CsKH2F4 (I422)

The starting structure is that of KHF2 (I4/mcm), with half of the K replaced by Cs in one ordered arrangement.

How was it computed?
The geometry is from PBEsol (VASP, 520 eV cutoff) under symmetry constraints. Single-point runs followed with the hybrid HSE06@PBE (GPAW). Values from the machine-learned potential PET-MAD-S 1.6 follow a separate relaxation.

Computing times, on virtual CPUs of a shared server
Method | k-points | One run
PBEsol (VASP) | 6×6×6 | not given
HSE06@PBE (GPAW) | 3×3×3 | 46 s on 2 CPUs
PET-MAD-S 1.6 | n/a | under 1 s on 1 CPU
One run is the wall time to compute the 8-atom cell from scratch, at fixed geometry with those k-points, plus any analysis of its bands, orbitals and charges, which differs between methods.

Where are the atoms?
The crystal is tetragonal (I422). Its primitive cell in POSCAR format:
CsKH2F4
1.0
-2.9626 2.9626 3.661
2.9626 -2.9626 3.661
2.9626 2.9626 -3.661
H F K Cs
2 4 1 1
Direct
0.25 0.75 0.5
0.75 0.25 0.5
0.113 0.613 0.226
0.613 0.387 0.5
0.387 0.887 0.774
0.887 0.113 0.5
0.5 0.5 0
0 0 0

Cs has 8 F at 2.94 Å; K has 8 F at 2.94 Å.

What does the calculation predict?
Property | Method and value
Band gap (eV) | PBEsol gives 6.49, HSE06@PBE gives 8.62
Formation energy (eV/atom) | PBEsol gives −2.307, PET-MAD-S 1.6 gives −2.400
Volume per atom (Å³) | PBEsol gives 16.07, PET-MAD-S 1.6 gives 16.17
Harmonic-mean electron mass (m_e) | PBEsol gives 0.521
Harmonic-mean hole mass (m_e) | PBEsol gives 2.92
Mean electronic permittivity | PBEsol gives 2.04
Highest TO phonon at Γ (cm⁻¹) | PBEsol gives 1634, PET-MAD-S 1.6 gives 1497

In PBEsol the gap is direct; the valence edge is mainly F p; the conduction edge is mainly F s, K s and Cs s.

What is known of its stability?
At 0 K, PBEsol finds a vibration that is very soft or unstable.